Relaxed structures: CaTiSb2

The amount of Hf in CaTiSb2 was varied, by putting it in place of one Ti atom in cells of 28 and 16 atoms. In each cell the atoms and the lattice relaxed.

Hf substituting for Ti in CaTiSb2 (R-3m), 14.3% Hf, relaxed in r2SCAN:
{"group": "R-3", "cell": {"a": 10.889, "c": 21.749}, "sites": [["Ca", "3a", 0, 0, 0], ["Ca", "18f", 0.05, 0.8122, 0.6658], ["Hf", "3b", 0, 0, 0.5], ["Sb", "6c", 0, 0, 0.2378], ["Sb", "18f", 0.0473, 0.8096, 0.9044], ["Sb", "18f", 0.0499, 0.8052, 0.4275], ["Ti", "18f", 0.0462, 0.8096, 0.1665]]}

Hf substituting for Ti in CaTiSb2 (R-3m), 14.3% Hf, relaxed in PBEsol:
{"group": "R-3", "cell": {"a": 10.676, "c": 21.701}, "sites": [["Ca", "3b", 0, 0, 0.5], ["Ca", "18f", 0.0504, 0.2375, 0.1654], ["Hf", "3a", 0, 0, 0], ["Sb", "6c", 0, 0, 0.2618], ["Sb", "18f", 0.0476, 0.238, 0.4048], ["Sb", "18f", 0.0504, 0.2461, 0.9273], ["Ti", "18f", 0.0461, 0.2364, 0.6664]]}

Hf substituting for Ti in CaTiSb2 (R-3m), 14.3% Hf, relaxed in HSE06:
{"group": "R-3", "cell": {"a": 10.841, "c": 21.803}, "sites": [["Ca", "3b", 0, 0, 0.5], ["Ca", "18f", 0.0506, 0.2378, 0.1656], ["Hf", "3a", 0, 0, 0], ["Sb", "6c", 0, 0, 0.2629], ["Sb", "18f", 0.0472, 0.2376, 0.4037], ["Sb", "18f", 0.0504, 0.2461, 0.9278], ["Ti", "18f", 0.0463, 0.2367, 0.6665]]}

Hf substituting for Ti in CaTiSb2 (R-3m), 25% Hf, relaxed in r2SCAN:
{"group": "R-3m", "cell": {"a": 8.253, "c": 21.791}, "sites": [["Ca", "3b", 0, 0, 0.5], ["Ca", "9d", 0, 0.5, 0.5], ["Hf", "3a", 0, 0, 0], ["Sb", "6c", 0, 0, 0.2624], ["Sb", "18h", 0.0065, 0.5032, 0.2608], ["Ti", "9e", 0, 0.5, 0]]}

Hf substituting for Ti in CaTiSb2 (R-3m), 25% Hf, relaxed in PBEsol:
{"group": "R-3m", "cell": {"a": 8.085, "c": 21.779}, "sites": [["Ca", "3a", 0, 0, 0], ["Ca", "9e", 0, 0.5, 0], ["Hf", "3b", 0, 0, 0.5], ["Sb", "6c", 0, 0, 0.2379], ["Sb", "18h", 0.0074, 0.5037, 0.7604], ["Ti", "9d", 0, 0.5, 0.5]]}

Hf substituting for Ti in CaTiSb2 (R-3m), 25% Hf, relaxed in HSE06:
{"group": "R-3m", "cell": {"a": 8.219, "c": 21.85}, "sites": [["Ca", "3b", 0, 0, 0.5], ["Ca", "9d", 0, 0.5, 0.5], ["Hf", "3a", 0, 0, 0], ["Sb", "6c", 0, 0, 0.2631], ["Sb", "18h", 0.0077, 0.5039, 0.2612], ["Ti", "9e", 0, 0.5, 0]]}
